Relaxed structures: As2Te3

In As2Te3, one As atom in 14 was replaced by Li, Mn or Cu. All runs used one cell of 35 atoms, in which the atoms and the lattice relaxed.

Li substituting for As in As2Te3 (R-3m), 1 in 14, relaxed in r2SCAN+rVV10:
{"group": "R3", "cell": {"a": 10.685, "c": 29.737}, "sites": [["As", "3a", 0, 0, 0.3182], ["As", "9b", 0.0405, 0.8073, 0.7836], ["As", "9b", 0.0539, 0.8148, 0.9844], ["As", "9b", 0.1362, 0.4398, 0.3189], ["As", "9b", 0.1569, 0.4277, 0.1072], ["Li", "3a", 0, 0, 0.1123], ["Te", "3a", 0, 0, 0.4937], ["Te", "3a", 0, 0, 0.711], ["Te", "3a", 0, 0, 0.9307], ["Te", "9b", 0.0449, 0.8068, 0.3812], ["Te", "9b", 0.0472, 0.8027, 0.163], ["Te", "9b", 0.0499, 0.8116, 0.5973], ["Te", "9b", 0.1378, 0.4284, 0.4997], ["Te", "9b", 0.1446, 0.4305, 0.9307], ["Te", "9b", 0.1456, 0.4305, 0.7121]]}

Li substituting for As in As2Te3 (R-3m), 1 in 14, relaxed in rVV10:
{"group": "R3", "cell": {"a": 10.989, "c": 29.567}, "sites": [["As", "3a", 0, 0, 0.3187], ["As", "9b", 0.0433, 0.8102, 0.7855], ["As", "9b", 0.0552, 0.8152, 0.9824], ["As", "9b", 0.135, 0.4402, 0.3166], ["As", "9b", 0.1579, 0.4271, 0.1094], ["Li", "3a", 0, 0, 0.1128], ["Te", "3a", 0, 0, 0.4974], ["Te", "3a", 0, 0, 0.7112], ["Te", "3a", 0, 0, 0.9276], ["Te", "9b", 0.0441, 0.8064, 0.3812], ["Te", "9b", 0.045, 0.8055, 0.165], ["Te", "9b", 0.0481, 0.8099, 0.5941], ["Te", "9b", 0.1388, 0.4275, 0.5028], ["Te", "9b", 0.144, 0.4302, 0.7121], ["Te", "9b", 0.1443, 0.4307, 0.9283]]}

Mn substituting for As in As2Te3 (R-3m), 1 in 14, spin-polarized, relaxed in r2SCAN+rVV10:
{"group": "R3", "cell": {"a": 10.682, "c": 29.847}, "sites": [["As", "3a", 0, 0, 0.4624], ["As", "9b", 0.0445, 0.8071, 0.9206], ["As", "9b", 0.0509, 0.8125, 0.1294], ["As", "9b", 0.1456, 0.4283, 0.2525], ["As", "9b", 0.1465, 0.4313, 0.4613], ["Mn", "3a", 0, 0, 0.2483], ["Te", "3a", 0, 0, 0.0754], ["Te", "3a", 0, 0, 0.6387], ["Te", "3a", 0, 0, 0.8564], ["Te", "9b", 0.0463, 0.8127, 0.3035], ["Te", "9b", 0.0472, 0.8091, 0.7419], ["Te", "9b", 0.0477, 0.8094, 0.5239], ["Te", "9b", 0.1423, 0.428, 0.6397], ["Te", "9b", 0.1431, 0.4283, 0.0752], ["Te", "9b", 0.1478, 0.4349, 0.8584]]}

Mn substituting for As in As2Te3 (R-3m), 1 in 14, spin-polarized, relaxed in rVV10:
{"group": "R3", "cell": {"a": 10.977, "c": 29.521}, "sites": [["As", "3a", 0, 0, 0.4605], ["As", "9b", 0.0467, 0.8083, 0.922], ["As", "9b", 0.0501, 0.8111, 0.127], ["As", "9b", 0.1431, 0.4275, 0.2553], ["As", "9b", 0.147, 0.4294, 0.4592], ["Mn", "3a", 0, 0, 0.249], ["Te", "3a", 0, 0, 0.0719], ["Te", "3a", 0, 0, 0.6428], ["Te", "3a", 0, 0, 0.857], ["Te", "9b", 0.045, 0.8191, 0.3052], ["Te", "9b", 0.0461, 0.8074, 0.7385], ["Te", "9b", 0.0488, 0.8099, 0.5239], ["Te", "9b", 0.1431, 0.4281, 0.0722], ["Te", "9b", 0.1431, 0.4278, 0.643], ["Te", "9b", 0.1511, 0.4395, 0.86]]}

Cu substituting for As in As2Te3 (R-3m), 1 in 14, relaxed in r2SCAN+rVV10 (doubtful):
{"group": "R3", "cell": {"a": 10.632, "c": 29.636}, "sites": [["As", "3a", 0, 0, 0.3179], ["As", "9b", 0.0477, 0.8082, 0.9842], ["As", "9b", 0.0478, 0.8076, 0.7782], ["As", "9b", 0.1357, 0.4321, 0.3207], ["As", "9b", 0.1457, 0.4281, 0.1098], ["Cu", "3a", 0, 0, 0.1125], ["Te", "3a", 0, 0, 0.497], ["Te", "3a", 0, 0, 0.7129], ["Te", "3a", 0, 0, 0.9301], ["Te", "9b", 0.0463, 0.8141, 0.1606], ["Te", "9b", 0.0468, 0.8084, 0.3808], ["Te", "9b", 0.047, 0.8096, 0.598], ["Te", "9b", 0.1417, 0.4276, 0.498], ["Te", "9b", 0.1432, 0.4282, 0.9309], ["Te", "9b", 0.1486, 0.4356, 0.7154]]}

Cu substituting for As in As2Te3 (R-3m), 1 in 14, relaxed in rVV10:
{"group": "R3", "cell": {"a": 10.963, "c": 29.301}, "sites": [["As", "3a", 0, 0, 0.6827], ["As", "9b", 0.0417, 0.2342, 0.3503], ["As", "9b", 0.0521, 0.2393, 0.5546], ["As", "9b", 0.1413, 0.7133, 0.8859], ["As", "9b", 0.145, 0.7175, 0.6829], ["Cu", "3a", 0, 0, 0.8904], ["Te", "3a", 0, 0, 0.0719], ["Te", "3a", 0, 0, 0.2871], ["Te", "3a", 0, 0, 0.4992], ["Te", "9b", 0.0449, 0.2293, 0.9507], ["Te", "9b", 0.0481, 0.2394, 0.1652], ["Te", "9b", 0.0486, 0.2385, 0.7385], ["Te", "9b", 0.14, 0.7121, 0.0724], ["Te", "9b", 0.1428, 0.7148, 0.2856], ["Te", "9b", 0.1501, 0.7115, 0.5033]]}
